Relaxed structures: GeSb2Se2Te2

Sheets with different numbers of (100) layers were taken from layered GeSb2Se2Te2, stacked as in the bulk. Indices refer to the conventional cell of the ordered crystal (Cm). On the hexagonal axes of the simpler crystal in which Se and Te aren't told apart, (100) is of the type {0001}. Each sheet stands free in vacuum, and its atoms and in-plane lattice relaxed.

A sheet of GeSb2Se2Te2 (Cm), 1 layer, relaxed in rVV10:
14
Lattice="7.215 0 0 0 4.1787 0 0 0 24.1564" pbc="T T F"
Te 3.616 2.089 6.386
Se 7.172 0 6.735
Sb 2.344 0 8.096
Sb 6.036 2.089 8.363
Te 1.233 2.089 10.308
Te 4.774 0 10.421
Sb 0.013 0 12.37
Sb 3.56 2.089 12.61
Se 2.389 0 14.119
Te 6.041 2.089 14.228
Ge 4.809 0 16.537
Ge 1.253 2.089 16.499
Se 0.035 0 17.704
Se 3.622 2.089 17.762

A sheet of GeSb2Se2Te2 (Cm), 2 layers, relaxed in rVV10:
28
Lattice="7.2458 0 0 0 4.2021 0 0 0 37.7642" pbc="T T F"
Te 3.619 2.101 6.32
Se 7.193 0 6.663
Sb 2.343 0 8.024
Sb 6.045 2.101 8.249
Te 1.223 2.101 10.227
Te 4.786 0 10.328
Sb 0.001 0 12.256
Sb 3.556 2.101 12.493
Se 2.393 0 14
Te 6.055 2.101 14.114
Ge 1.23 2.101 16.347
Ge 4.835 0 16.356
Se 0.002 0 17.568
Se 3.654 2.101 17.598
Te 2.446 0 20.162
Se 6.028 2.101 20.444
Sb 1.151 2.101 21.857
Sb 4.877 0 22.075
Te 0.052 0 24.07
Te 3.622 2.101 24.142
Sb 6.07 2.101 26.095
Sb 2.386 0 26.321
Se 1.224 2.101 27.827
Te 4.88 0 27.947
Ge 0.081 0 30.204
Ge 3.664 2.101 30.242
Se 6.11 2.101 31.405
Se 2.465 0 31.452
